Relaxed structures: ZrCu9In2

One point defect at a time was put into ZrCu9In2: Cu vacancy (site 2 of 3); In-on-Cu antisite (site 3 of 3); In vacancy. The perfect cell has 36 atoms. Its lattice was held, and the atoms relaxed.

ZrCu9In2 (R-3m), relaxed in r2SCAN:
{"group": "R-3m", "cell": {"a": 4.908, "c": 24.179}, "sites": [["Cu", "3b", 0, 0, 0.5], ["Cu", "6c", 0, 0, 0.3337], ["Cu", "18h", 0.0028, 0.5014, 0.917], ["In", "6c", 0, 0, 0.1388], ["Zr", "3a", 0, 0, 0]]}

ZrCu9In2 (R-3m), relaxed in PBEsol:
{"group": "R-3m", "cell": {"a": 4.882, "c": 24.088}, "sites": [["Cu", "3b", 0, 0, 0.5], ["Cu", "6c", 0, 0, 0.3336], ["Cu", "18h", 0.0027, 0.5013, 0.917], ["In", "6c", 0, 0, 0.1387], ["Zr", "3a", 0, 0, 0]]}

A neutral Cu vacancy (site 2 of 3) in ZrCu9In2 (R-3m), 36-atom cell, relaxed in r2SCAN:
35
Lattice="-7.3614 -4.2501 0 7.3614 -4.2501 0 2.4538 1.4167 8.0597" pbc="T T T"
Cu -2.457 -6.92 0
Cu -4.906 -5.651 0.012
Cu 0.014 -5.673 0.012
Zr 2.597 -4.337 0.026
Zr -2.457 -4.082 0.026
Cu 0.14 -2.918 0
Cu 4.908 -4.262 1.856
Cu -3.662 -2.114 1.854
Cu -1.237 -2.118 1.856
Cu -1.232 -6.39 2.025
Cu 1.258 -6.367 2.028
Cu -4.885 -4.227 2.028
Cu -0.008 -4.238 2.037
Cu 1.212 -2.122 2.025
Cu 3.687 -2.138 2.037
In -0.027 -0.015 3.303
In 2.479 -4.259 3.365
In -2.449 -4.224 3.365
Cu -2.43 -1.403 3.946
Cu -0.002 -5.707 4.054
Cu 2.418 -1.399 4.054
In -4.957 -2.862 4.727
In 0.013 -2.812 4.741
In 4.933 -2.832 4.741
Cu 3.673 -4.955 6.002
Cu -2.454 -2.842 6.002
Cu -1.24 -4.95 6.052
Cu 1.241 -4.964 6.055
Cu 2.454 -2.849 6.052
Cu -1.216 -0.702 6.133
Cu 3.683 -0.693 6.055
Cu 7.348 -2.865 6.201
Cu 1.193 -0.704 6.201
Cu -2.588 -1.494 8.035
Zr 2.317 1.338 8.013

A neutral Cu vacancy (site 2 of 3) in ZrCu9In2 (R-3m), 36-atom cell, relaxed in PBEsol:
35
Lattice="-7.3227 -4.2278 0 7.3227 -4.2278 0 2.4409 1.4093 8.0292" pbc="T T T"
Cu -2.445 -6.864 0.004
Cu -4.879 -5.621 0.012
Cu 0.015 -5.643 0.012
Zr 2.593 -4.318 0.023
Zr -2.443 -4.051 0.023
Cu 0.156 -2.914 0.004
Cu 4.883 -4.241 1.829
Cu -3.642 -2.103 1.83
Cu -1.231 -2.106 1.829
Cu -1.225 -6.356 2.023
Cu 1.253 -6.331 2.024
Cu -4.856 -4.205 2.024
Cu -0.009 -4.217 2.041
Cu 1.206 -2.111 2.023
Cu 3.666 -2.128 2.041
In -2.436 -4.197 3.348
In 2.47 -4.239 3.348
In -0.03 -0.018 3.281
Cu -2.412 -1.393 3.922
Cu -0.001 -5.69 4.045
Cu 2.394 -1.384 4.045
In -4.935 -2.849 4.713
In 0.014 -2.796 4.725
In 4.908 -2.817 4.725
Cu -1.234 -4.924 6.027
Cu 1.235 -4.939 6.031
Cu 3.654 -4.929 5.971
Cu -2.441 -2.826 5.971
Cu 2.441 -2.834 6.027
Cu 3.663 -0.689 6.031
Cu -1.211 -0.699 6.117
Cu 7.308 -2.849 6.197
Cu 1.186 -0.702 6.197
Cu -2.588 -1.494 8.003
Zr 2.297 1.326 7.98

A neutral In-on-Cu antisite (site 3 of 3) in ZrCu9In2 (R-3m), 36-atom cell, relaxed in r2SCAN:
36
Lattice="-7.3614 -4.2501 0 7.3614 -4.2501 0 2.4538 1.4167 8.0597" pbc="T T T"
Cu -0.008 -5.635 0.014
Zr 2.457 -4.249 0.037
Cu 0.084 -2.884 0.032
Cu -4.895 -2.829 0.011
Cu 2.41 -1.418 0.005
Zr 0.031 -8.432 0.052
Cu 4.834 -5.626 0.056
Zr -2.498 -4.305 0.082
Cu -1.246 -6.369 2.006
Cu 1.229 -6.373 2.005
Cu 3.655 -6.376 2.039
Cu -4.922 -4.237 2.005
Cu -0.01 -4.243 2.036
Cu 4.888 -4.227 2.03
Cu -1.231 -2.14 1.977
Cu 1.209 -2.124 2.032
Cu 3.688 -2.126 1.951
In -2.48 -4.267 3.344
In 2.454 -4.22 3.344
In 7.338 -4.243 3.276
Cu -0.003 -5.69 4.032
Cu 2.547 -1.465 3.979
Cu -2.422 -1.419 4.03
In 2.499 -6.989 4.619
In -0.058 -2.917 4.617
In 4.93 -2.848 4.688
Cu 2.532 -2.906 6.02
Cu 3.782 -0.737 6.014
Cu 1.241 -4.951 6.053
Cu 3.652 -5.003 6.077
Cu -1.201 -4.907 6.078
Cu 6.057 -4.914 6.067
Cu -2.451 -2.843 6.06
Cu 7.29 -2.789 6.064
In 1.222 -0.709 6.077
Cu 7.381 -1.43 8.058

A neutral In-on-Cu antisite (site 3 of 3) in ZrCu9In2 (R-3m), 36-atom cell, relaxed in PBEsol:
36
Lattice="-7.3227 -4.2278 0 7.3227 -4.2278 0 2.4409 1.4093 8.0292" pbc="T T T"
Cu -0.009 -5.603 0.012
Zr 2.444 -4.225 0.036
Cu 0.084 -2.869 0.032
Cu -4.869 -2.814 0.014
Cu 4.903 -2.833 0.001
Cu 2.395 -1.409 0.004
Zr 0.029 -8.388 0.051
Cu 4.807 -5.596 0.054
Zr -2.484 -4.281 0.08
Cu 3.667 -2.113 1.94
Cu -1.24 -6.334 1.998
Cu 1.222 -6.337 1.996
Cu 3.636 -6.342 2.034
Cu -4.897 -4.214 1.998
Cu -0.01 -4.22 2.03
Cu 4.863 -4.205 2.024
Cu -1.226 -2.129 1.966
Cu 1.201 -2.112 2.026
In -2.467 -4.245 3.326
In 2.442 -4.198 3.327
In 7.3 -4.221 3.258
Cu -0.004 -5.663 4.018
Cu 2.536 -1.458 3.964
Cu -2.405 -1.412 4.015
In 2.486 -6.952 4.604
In -0.059 -2.902 4.604
In 4.905 -2.834 4.673
Cu 1.234 -4.926 6.03
Cu 6.025 -4.888 6.047
Cu 2.52 -2.89 5.995
Cu -2.438 -2.828 6.038
Cu 7.251 -2.775 6.043
Cu 3.762 -0.734 5.991
Cu 3.632 -4.979 6.055
Cu -1.193 -4.88 6.058
In 1.216 -0.705 6.051

A neutral In vacancy in ZrCu9In2 (R-3m), 36-atom cell, relaxed in r2SCAN:
35
Lattice="-7.3614 -4.2501 0 7.3614 -4.2501 0 2.4538 1.4167 8.0597" pbc="T T T"
Cu -2.424 -7.083 0.036
Cu 2.469 -7.058 0.036
Cu -0.015 -5.657 0.042
Cu -0.048 -2.861 0.035
Cu -2.453 -1.435 0.042
Cu 2.47 -1.408 0.056
Cu 1.235 -6.38 2.031
Cu -4.899 -4.237 2.038
Cu 4.907 -4.241 2.031
Cu 1.214 -2.133 2.016
Cu 3.696 -2.124 2.038
Cu -1.236 -6.372 2.052
Cu -0.009 -4.244 2.053
Cu -3.683 -2.135 2.052
Cu -1.226 -2.136 2.053
In 2.452 -4.247 3.393
In 0.002 -0.003 3.393
Cu 2.442 -1.424 4.048
Cu 0.021 -5.684 4.061
Cu 4.903 -5.64 4.061
In -4.75 -2.927 4.58
In -0.154 -2.922 4.579
In 4.905 -2.651 4.58
Cu 2.423 -2.849 6.048
Cu 1.198 -0.727 6.048
Cu -1.225 -4.96 6.11
Cu 1.259 -4.978 6.054
Cu 3.685 -4.924 6.072
Cu 6.134 -4.921 6.054
Cu -2.454 -2.83 6.11
Cu 7.393 -2.847 6.072
Cu 3.675 -0.711 6.126
Zr -4.897 -2.844 7.877
Zr -0.012 -2.84 7.886
Zr 4.904 -2.819 7.877

A neutral In vacancy in ZrCu9In2 (R-3m), 36-atom cell, relaxed in PBEsol:
35
Lattice="-7.3227 -4.2278 0 7.3227 -4.2278 0 2.4409 1.4093 8.0292" pbc="T T T"
Cu -2.411 -7.048 0.033
Cu 2.455 -7.02 0.033
Cu -0.014 -5.628 0.038
Cu -0.047 -2.846 0.032
Cu -2.44 -1.426 0.038
Cu 2.455 -1.401 0.051
Cu -1.232 -6.335 2.043
Cu 1.228 -6.347 2.021
Cu -4.869 -4.216 2.029
Cu -0.013 -4.222 2.044
Cu 4.881 -4.219 2.021
Cu -3.661 -2.127 2.043
Cu -1.222 -2.128 2.044
Cu 1.207 -2.121 2.005
Cu 3.678 -2.109 2.029
In 2.439 -4.224 3.375
In 0.002 -0.003 3.375
Cu 0.023 -5.655 4.045
Cu 4.878 -5.609 4.045
Cu 2.425 -1.418 4.031
In -4.719 -2.915 4.562
In -0.159 -2.91 4.566
In 4.88 -2.629 4.562
Cu 1.254 -4.954 6.031
Cu 3.666 -4.896 6.047
Cu 6.1 -4.893 6.031
Cu 2.407 -2.835 6.025
Cu 7.356 -2.832 6.047
Cu 1.19 -0.726 6.025
Cu -1.217 -4.935 6.087
Cu -2.441 -2.814 6.087
Cu 3.655 -0.708 6.101
Zr -4.87 -2.829 7.861
Zr -0.013 -2.826 7.884
Zr 4.879 -2.803 7.861
